Relaxed structures: Ba2SnTiO6

Biaxial strain was applied to Ba2SnTiO6 in the (110) plane. Positive strain is tensile. Indices refer to the conventional cell of the ordered crystal (P4/mmm). On the cubic axes of the simpler crystal in which Ti and Sn aren't told apart, (110) is of the type {100}. The atoms and the rest of the lattice relaxed, so that the only stress is the imposed one.

Ba2SnTiO6 (P4/mmm), unstable to distortion according to a learned potential, relaxed in PBEsol (VASP):
{"group": "P4/mmm", "cell": {"a": 5.732, "c": 4.073}, "sites": [["Ba", "2e", 0, 0.5, 0.5], ["O", "1b", 0, 0, 0.5], ["O", "1d", 0.5, 0.5, 0.5], ["O", "4j", 0.2569, 0.2569, 0], ["Sn", "1a", 0, 0, 0], ["Ti", "1c", 0.5, 0.5, 0]]}

Ba2SnTiO6 (P4/mmm), -3% biaxial strain in the (110) plane, relaxed in PBEsol (VASP):
{"group": "Cmmm", "cell": {"a": 7.863, "b": 8.285, "c": 3.951}, "sites": [["Ba", "4f", 0.25, 0.25, 0.5], ["O", "2c", 0, 0.5, 0.5], ["O", "2d", 0, 0, 0.5], ["O", "4g", 0.243, 0.5, 0], ["O", "4i", 0, 0.2565, 0], ["Sn", "2a", 0, 0, 0], ["Ti", "2b", 0, 0.5, 0]]}

Ba2SnTiO6 (P4/mmm), -1.5% biaxial strain in the (110) plane, relaxed in PBEsol (VASP):
{"group": "Cmmm", "cell": {"a": 7.984, "b": 8.191, "c": 4.012}, "sites": [["Ba", "4f", 0.25, 0.25, 0.5], ["O", "2c", 0, 0.5, 0.5], ["O", "2d", 0, 0, 0.5], ["O", "4g", 0.243, 0.5, 0], ["O", "4i", 0, 0.2567, 0], ["Sn", "2a", 0, 0, 0], ["Ti", "2b", 0, 0.5, 0]]}

Ba2SnTiO6 (P4/mmm), +1.5% biaxial strain in the (110) plane, relaxed in PBEsol (VASP):
{"group": "Cmmm", "cell": {"a": 8.028, "b": 8.228, "c": 4.134}, "sites": [["Ba", "4f", 0.25, 0.25, 0.5], ["O", "2c", 0, 0.5, 0.5], ["O", "2d", 0, 0, 0.5], ["O", "4g", 0.2429, 0.5, 0], ["O", "4i", 0, 0.2568, 0], ["Sn", "2a", 0, 0, 0], ["Ti", "2b", 0, 0.5, 0]]}

Ba2SnTiO6 (P4/mmm), +3% biaxial strain in the (110) plane, relaxed in PBEsol (VASP):
{"group": "Cmmm", "cell": {"a": 7.959, "b": 8.349, "c": 4.195}, "sites": [["Ba", "4f", 0.25, 0.25, 0.5], ["O", "2c", 0, 0.5, 0.5], ["O", "2d", 0, 0, 0.5], ["O", "4g", 0.2427, 0.5, 0], ["O", "4i", 0, 0.2567, 0], ["Sn", "2a", 0, 0, 0], ["Ti", "2b", 0, 0.5, 0]]}

Ba2SnTiO6 (P4/mmm), +3% biaxial strain in the (110) plane, other dimensions held, relaxed in PBEsol (VASP):
{"group": "Cmmm", "cell": {"a": 8.106, "b": 8.349, "c": 4.195}, "sites": [["Ba", "4f", 0.25, 0.25, 0.5], ["O", "2c", 0, 0.5, 0.5], ["O", "2d", 0, 0, 0.5], ["O", "4g", 0.2426, 0.5, 0], ["O", "4i", 0, 0.2568, 0], ["Sn", "2a", 0, 0, 0], ["Ti", "2b", 0, 0.5, 0]]}
